Monoclinic TlK3Cl4 from first principles

TlK3Cl4 was built from CsK3Cl4 (C2/m; itself made from KCl by substitution) by replacing Cs by Tl.

The geometry is from PBE (VASP, 520 eV cutoff) under symmetry constraints. Single-point runs followed with the hybrid HSE06@PBE (GPAW) and r2SCAN (VASP). Values from the machine-learned potential PET-OMat-S follow a separate relaxation.

Computing times, on virtual CPUs of a shared server
Method | k-points | One run
PBE (VASP) | 6×6×4 | not given
r2SCAN (VASP) | 6×6×4 | not given
HSE06@PBE (GPAW) | 4×4×2 | 7.3 min on 4 CPUs
PET-OMat-S | n/a | under 1 s on 1 CPU
One run is the wall time to compute the 8-atom cell from scratch, at fixed geometry with those k-points, plus any analysis of its bands, orbitals and charges, which differs between methods.

Spin-orbit coupling is left out of the properties listed below, though the crystal holds Tl.

data_TlK3Cl4
_symmetry_space_group_name_H-M 'C2/m'
_symmetry_Int_Tables_number 12
_cell_length_a 15.06
_cell_length_b 4.537
_cell_length_c 7.865
_cell_angle_alpha 90
_cell_angle_beta 100.12
_cell_angle_gamma 90
loop_
_atom_site_label
_atom_site_fract_x
_atom_site_fract_y
_atom_site_fract_z
Cl1 0.1257 0 0.3799
Cl2 0.3717 0 0.1289
K1 0 0.5 0.5
K2 0.7475 0 0.2493
Tl1 0 0 0

K has 6 Cl at 3.19 to 3.20 Å; Tl has 6 Cl at 3.24 to 3.26 Å.

Band gap (eV): PBE gives 4.25, HSE06@PBE gives 5.17, r2SCAN gives 4.69
Formation energy (eV/atom): PBE gives −1.749, PET-OMat-S gives −1.872
Volume per atom (Å³): PBE gives 33.06, PET-OMat-S gives 33.09
Bulk modulus (GPa): PET-OMat-S gives 16
Harmonic-mean electron mass (m_e): PBE gives 0.742

In PBE the gap is indirect; the valence edge is mainly Cl p and Tl s.

At 0 K, PET-OMat-S finds no imaginary vibration in a supercell of 64 atoms.